Relaxed structures: Pb4O2SBr2

Films of Pb4O2SBr2 with (010) faces were cut to different thicknesses. Each has the bulk's composition, and bare surfaces. Indices refer to the conventional cell of the ordered crystal (C2/m). The in-plane lattice was held at the bulk's, and all atoms relaxed.

Pb4O2SBr2 (C2/m), relaxed in PBEsol:
{"group": "C2/m", "cell": {"a": 15.711, "b": 3.998, "c": 7.541, "beta": 108.55}, "sites": [["Br", "4i", 0.1323, 0, 0.5634], ["O", "4i", 0.1773, 0.5, 0.9772], ["Pb", "4i", 0.038, 0.5, 0.7684], ["Pb", "4i", 0.2105, 0, 0.164], ["S", "2a", 0, 0, 0]]}

The (010) surface of Pb4O2SBr2 (C2/m), 4.1 Å film, relaxed in HSE06:
18
Lattice="15.4064 -0.1303 0 -1.3524 7.6458 0 0 0 15.0323" pbc="T T F"
Pb 0.422 1.975 6.4
Pb 13.632 5.541 6.4
O 2.561 1.549 6.539
O 11.493 5.967 6.539
Pb 3.849 3.417 6.776
Pb 10.204 4.099 6.776
S 7.027 3.758 6.949
Br 9.593 0.394 7.021
Br 4.461 7.121 7.021
Br 12.841 3.233 8.012
Br 1.213 4.283 8.012
S 0 0 8.083
Pb 3.178 0.341 8.256
Pb 10.876 7.174 8.256
O 4.466 2.209 8.493
O 9.588 5.307 8.493
Pb 6.605 1.783 8.632
Pb 7.449 5.733 8.632

The (010) surface of Pb4O2SBr2 (C2/m), 4.1 Å film, relaxed in PBEsol:
18
Lattice="15.1115 -0.0061 0 -1.2668 7.4347 0 0 0 15.0323" pbc="T T F"
Pb 0.381 1.96 6.405
Pb 13.464 5.468 6.405
O 2.53 1.503 6.507
O 11.315 5.926 6.507
Pb 3.827 3.39 6.758
Pb 10.017 4.039 6.758
S 6.922 3.714 6.903
Br 9.378 0.564 7.065
Br 4.467 6.865 7.065
Br 12.656 3.144 7.967
Br 1.189 4.284 7.967
S 0 0 8.129
Pb 3.095 0.324 8.274
Pb 10.75 7.104 8.274
O 4.392 2.211 8.526
O 9.452 5.217 8.526
Pb 6.541 1.754 8.628
Pb 7.303 5.674 8.628

The (010) surface of Pb4O2SBr2 (C2/m), 4.1 Å film, relaxed in r2SCAN:
18
Lattice="15.3382 -0.1031 0 -1.3334 7.5899 0 0 0 15.0323" pbc="T T F"
Pb 0.41 1.948 6.4
Pb 13.595 5.539 6.4
O 2.554 1.503 6.542
O 11.451 5.984 6.542
Pb 3.843 3.392 6.726
Pb 10.162 4.095 6.726
S 7.002 3.743 6.902
Br 9.55 0.43 7.047
Br 4.454 7.057 7.047
Br 12.79 3.211 7.985
Br 1.215 4.276 7.985
S 0 0 8.13
Pb 3.16 0.351 8.306
Pb 10.845 7.136 8.306
O 4.449 2.24 8.491
O 9.556 5.246 8.491
Pb 6.593 1.795 8.633
Pb 7.412 5.692 8.633

The (010) surface of Pb4O2SBr2 (C2/m), 4.1 Å film, relaxed in r2SCAN+rVV10:
18
Lattice="15.1778 -0.0528 0 -1.2953 7.4801 0 0 0 15.0323" pbc="T T F"
Pb 0.363 1.925 6.477
Pb 13.519 5.502 6.477
O 2.507 1.462 6.567
O 11.376 5.965 6.567
Pb 3.8 3.356 6.686
Pb 10.082 4.072 6.686
S 6.941 3.714 6.794
Br 9.461 0.468 6.983
Br 4.421 6.959 6.983
Br 12.658 3.192 8.05
Br 1.225 4.235 8.05
S 0 0 8.238
Pb 3.141 0.358 8.346
Pb 10.741 7.069 8.346
O 4.435 2.251 8.465
O 9.448 5.176 8.465
Pb 6.578 1.788 8.556
Pb 7.304 5.639 8.556

The (010) surface of Pb4O2SBr2 (C2/m), 6.1 Å film, relaxed in HSE06:
27
Lattice="15.4064 -0.1303 0 -1.3524 7.6458 0 0 0 17.0646" pbc="T T F"
Pb 4.257 3.226 6.454
Pb 9.797 4.29 6.454
Br 10.041 1.373 6.578
Pb 0.482 2.022 6.624
Pb 13.572 5.494 6.624
Br 4.013 6.142 6.578
S 7.027 3.758 6.653
O 2.486 1.603 6.765
O 11.568 5.913 6.765
S 0 0 8.532
Pb 3.335 0.379 8.532
Pb 7.071 1.828 8.532
O 4.71 2.329 8.532
Br 12.987 3.341 8.532
Br 1.066 4.174 8.532
O 9.344 5.187 8.532
Pb 6.983 5.688 8.532
Pb 10.719 7.137 8.532
O 2.486 1.603 10.3
O 11.568 5.913 10.3
Pb 0.482 2.022 10.44
S 7.027 3.758 10.412
Pb 13.572 5.494 10.44
Br 10.041 1.373 10.487
Br 4.013 6.142 10.487
Pb 4.257 3.226 10.61
Pb 9.797 4.29 10.61

The (010) surface of Pb4O2SBr2 (C2/m), 6.1 Å film, relaxed in PBEsol:
27
Lattice="15.1115 -0.0061 0 -1.2668 7.4347 0 0 0 17.0646" pbc="T T F"
Pb 4.146 3.368 6.53
Pb 9.698 4.06 6.53
Pb 0.464 2.023 6.634
S 6.922 3.714 6.626
Pb 13.381 5.406 6.634
Br 9.656 1.02 6.659
O 2.487 1.612 6.68
O 11.358 5.817 6.68
Br 4.189 6.408 6.659
S 0 0 8.532
Pb 3.298 0.381 8.532
Pb 6.937 1.732 8.532
O 4.591 2.391 8.532
Br 12.73 3.216 8.532
Br 1.115 4.213 8.532
O 9.254 5.038 8.532
Pb 6.908 5.697 8.532
Pb 10.547 7.047 8.532
Br 9.656 1.02 10.406
O 2.487 1.612 10.384
Pb 0.464 2.023 10.43
S 6.922 3.714 10.439
Pb 13.381 5.406 10.43
O 11.358 5.817 10.384
Br 4.189 6.408 10.406
Pb 4.146 3.368 10.535
Pb 9.698 4.06 10.535

The (010) surface of Pb4O2SBr2 (C2/m), 6.1 Å film, relaxed in r2SCAN:
27
Lattice="15.3382 -0.1031 0 -1.3334 7.5899 0 0 0 17.0646" pbc="T T F"
Pb 4.208 3.339 6.506
Pb 9.797 4.147 6.506
Br 9.845 1.113 6.613
Pb 0.498 2.013 6.61
S 7.002 3.743 6.635
Pb 13.507 5.473 6.61
Br 4.16 6.373 6.613
O 2.511 1.604 6.726
O 11.494 5.882 6.726
S 0 0 8.532
Pb 3.347 0.374 8.532
Pb 7.02 1.768 8.532
O 4.659 2.386 8.532
Br 12.897 3.287 8.532
Br 1.108 4.2 8.532
O 9.346 5.1 8.532
Pb 6.985 5.719 8.532
Pb 10.657 7.113 8.532
O 2.511 1.604 10.339
O 11.494 5.882 10.339
S 7.002 3.743 10.429
Br 9.845 1.113 10.452
Pb 0.498 2.013 10.454
Pb 13.507 5.473 10.454
Br 4.16 6.373 10.452
Pb 4.208 3.339 10.559
Pb 9.797 4.147 10.559

The (010) surface of Pb4O2SBr2 (C2/m), 6.1 Å film, relaxed in r2SCAN+rVV10:
27
Lattice="15.1778 -0.0528 0 -1.2953 7.4801 0 0 0 17.0646" pbc="T T F"
Pb 4.149 3.362 6.535
Pb 9.733 4.066 6.535
Br 9.687 0.948 6.619
Pb 0.488 2.001 6.605
S 6.941 3.714 6.621
Pb 13.395 5.426 6.605
Br 4.195 6.479 6.619
O 2.499 1.597 6.699
O 11.383 5.831 6.699
S 0 0 8.532
Pb 3.319 0.354 8.532
Pb 6.942 1.723 8.532
O 4.597 2.389 8.532
Br 12.755 3.236 8.532
Br 1.128 4.192 8.532
O 9.285 5.038 8.532
Pb 6.94 5.704 8.532
Pb 10.564 7.073 8.532
Br 9.687 0.948 10.446
O 2.499 1.597 10.366
S 6.941 3.714 10.443
O 11.383 5.831 10.366
Br 4.195 6.479 10.446
Pb 0.488 2.001 10.459
Pb 4.149 3.362 10.529
Pb 9.733 4.066 10.529
Pb 13.395 5.426 10.459

The (010) surface of Pb4O2SBr2 (C2/m), 8.1 Å film, relaxed in HSE06:
36
Lattice="15.4064 -0.1303 0 -1.3524 7.6458 0 0 0 19.0969" pbc="T T F"
Pb 0.569 1.928 6.389
Pb 13.485 5.588 6.389
O 2.651 1.541 6.662
Pb 4.021 3.357 6.731
S 7.027 3.758 6.729
Pb 10.033 4.158 6.731
O 11.403 5.975 6.662
Br 9.599 0.433 6.849
Br 4.455 7.083 6.849
Br 12.854 3.238 7.961
Br 1.2 4.278 7.961
S 0 0 8.174
Pb 3.302 0.331 8.438
Pb 10.752 7.185 8.438
Pb 6.857 1.753 8.491
Pb 7.197 5.763 8.491
O 4.61 2.268 8.579
O 9.444 5.247 8.579
O 2.417 1.49 10.518
O 11.637 6.026 10.518
Pb 0.17 2.005 10.606
Pb 13.884 5.511 10.606
Pb 3.725 3.427 10.659
Pb 10.329 4.089 10.659
S 7.027 3.758 10.923
Br 9.579 0.39 11.136
Br 4.475 7.126 11.136
Br 12.834 3.194 12.248
Br 1.22 4.321 12.248
S 0 0 12.368
Pb 3.006 0.401 12.366
O 4.376 2.217 12.435
O 9.678 5.298 12.435
Pb 11.048 7.115 12.366
Pb 6.458 1.83 12.708
Pb 7.596 5.686 12.708

The (010) surface of Pb4O2SBr2 (C2/m), 8.1 Å film, relaxed in PBEsol:
36
Lattice="15.1115 -0.0061 0 -1.2668 7.4347 0 0 0 19.0969" pbc="T T F"
Pb 0.496 1.955 6.474
Pb 13.349 5.474 6.474
O 2.587 1.527 6.645
O 11.257 5.901 6.645
Pb 3.965 3.37 6.742
S 6.922 3.714 6.709
Pb 9.88 4.058 6.742
Br 9.405 0.613 6.892
Br 4.44 6.815 6.892
Br 12.648 3.181 8.092
Br 1.197 4.247 8.092
S 0 0 8.259
Pb 3.208 0.317 8.461
Pb 6.785 1.726 8.505
Pb 7.06 5.702 8.505
Pb 10.636 7.111 8.461
O 4.534 2.267 8.601
O 9.311 5.162 8.601
O 2.388 1.447 10.496
O 11.456 5.981 10.496
Pb 0.137 1.988 10.592
Pb 3.714 3.397 10.636
Pb 10.131 4.032 10.636
Pb 13.707 5.441 10.592
S 6.922 3.714 10.838
Br 9.386 0.527 11.005
Br 4.458 6.902 11.005
Br 12.629 3.095 12.205
Br 1.216 4.334 12.205
S 0 0 12.388
Pb 2.957 0.344 12.355
Pb 10.888 7.084 12.355
O 4.335 2.187 12.452
O 9.51 5.242 12.452
Pb 6.426 1.759 12.623
Pb 7.418 5.669 12.623

The (010) surface of Pb4O2SBr2 (C2/m), 8.1 Å film, relaxed in r2SCAN:
36
Lattice="15.3382 -0.1031 0 -1.3334 7.5899 0 0 0 19.0969" pbc="T T F"
Pb 0.545 1.924 6.417
Pb 13.459 5.563 6.417
O 2.629 1.509 6.682
Pb 4.008 3.332 6.727
S 7.002 3.743 6.713
Pb 9.997 4.155 6.727
O 11.376 5.978 6.682
Br 9.567 0.469 6.833
Br 4.438 7.018 6.833
Br 12.805 3.221 8.008
Br 1.2 4.266 8.008
S 0 0 8.219
Pb 3.272 0.305 8.477
Pb 6.855 1.731 8.484
Pb 7.15 5.756 8.484
Pb 10.733 7.182 8.477
O 4.598 2.252 8.591
O 9.406 5.235 8.591
O 2.404 1.491 10.506
O 11.601 5.995 10.506
Pb 0.148 2.013 10.613
Pb 3.73 3.439 10.619
Pb 10.275 4.048 10.619
Pb 13.857 5.474 10.613
S 7.002 3.743 10.878
Br 9.536 0.419 11.089
Br 4.469 7.068 11.089
Br 12.774 3.171 12.264
Br 1.231 4.316 12.264
S 0 0 12.384
Pb 2.995 0.411 12.369
O 4.373 2.234 12.415
O 9.632 5.252 12.415
Pb 11.01 7.076 12.369
Pb 6.457 1.82 12.68
Pb 7.548 5.667 12.68

The (010) surface of Pb4O2SBr2 (C2/m), 8.1 Å film, relaxed in r2SCAN+rVV10:
36
Lattice="15.1778 -0.0528 0 -1.2953 7.4801 0 0 0 19.0969" pbc="T T F"
Pb 0.513 1.91 6.452
Pb 13.37 5.517 6.452
O 2.589 1.474 6.699
Pb 3.973 3.296 6.722
S 6.941 3.714 6.708
Pb 9.909 4.131 6.722
O 11.294 5.954 6.699
Br 9.477 0.532 6.823
Br 4.405 6.896 6.823
Br 12.684 3.198 8.056
Br 1.199 4.229 8.056
S 0 0 8.27
Pb 3.23 0.284 8.506
Pb 6.81 1.708 8.483
Pb 7.073 5.719 8.483
Pb 10.652 7.144 8.506
O 4.559 2.232 8.594
O 9.324 5.196 8.594
O 2.382 1.482 10.503
O 11.5 5.945 10.503
Pb 0.132 2.006 10.614
Pb 3.711 3.43 10.591
Pb 10.172 3.997 10.591
Pb 13.751 5.422 10.614
S 6.941 3.714 10.827
Br 9.435 0.463 11.041
Br 4.447 6.965 11.041
Br 12.642 3.129 12.274
Br 1.241 4.298 12.274
S 0 0 12.389
Pb 2.968 0.417 12.375
O 4.352 2.24 12.398
O 9.53 5.187 12.398
Pb 10.914 7.01 12.375
Pb 6.428 1.804 12.645
Pb 7.454 5.623 12.645
